Mo9PtRuCu (P4mm)

This crystal was derived from Mo9PtNiCu (P4mm; itself made from Mo3Pt by substitution) by replacing Ni by Ru.

Method
GPAW relaxed the cell in PBEsol, with GPAW's PBE PAW data sets, plane waves to 650 eV, Gaussian smearing of 0.1 eV. That geometry also served for r2SCAN (VASP). A copy was also relaxed with the machine-learned potential MACE-MPA-0.

Computing times, on virtual CPUs of a shared server
Method | k-points | One run
PBEsol (GPAW) | 8×8×3 | 2.8 min on 8 CPUs
r2SCAN (VASP) | 8×8×3 | not given
MACE-MPA-0 | n/a | under 1 s on 1 CPU
One run is the wall time to compute the 12-atom cell from scratch, at fixed geometry with those k-points, plus any analysis of its bands, orbitals and charges, which differs between methods.

The density of states is a broadened average over interpolated bands, and can be 20% or more from the value at the Fermi level itself.

Properties
Property | Method and value
Formation energy (eV/atom) | PBEsol gives 0.101, MACE-MPA-0 gives 0.101
Volume per atom (Å³) | PBEsol gives 14.77, MACE-MPA-0 gives 15.28
Bulk modulus (GPa) | MACE-MPA-0 gives 230
Density of states within 0.4 eV of E_F (states/eV per atom) | PBEsol gives 0.87, r2SCAN gives 0.80

It has no band gap in PBEsol, and the states at the Fermi level are mainly Mo d.

Stability
At 0 K, MACE-MPA-0 finds no imaginary vibration in a supercell of 48 atoms. In PBEsol it is unstable against its elements.

Structure
The crystal is tetragonal (P4mm). Its primitive cell in extended XYZ format, in Å:
12
Lattice="-3.912 0 0 0 -3.912 0 0 0 11.5786" pbc="T T T"
Ru 0 0 11.556
Cu 0 0 7.721
Mo 0 -1.956 1.903
Mo -1.956 0 1.903
Mo -1.956 -1.956 11.545
Mo 0 -1.956 5.848
Mo -1.956 0 5.848
Mo -1.956 -1.956 3.883
Mo 0 -1.956 9.617
Mo -1.956 0 9.617
Mo -1.956 -1.956 7.733
Pt 0 0 3.877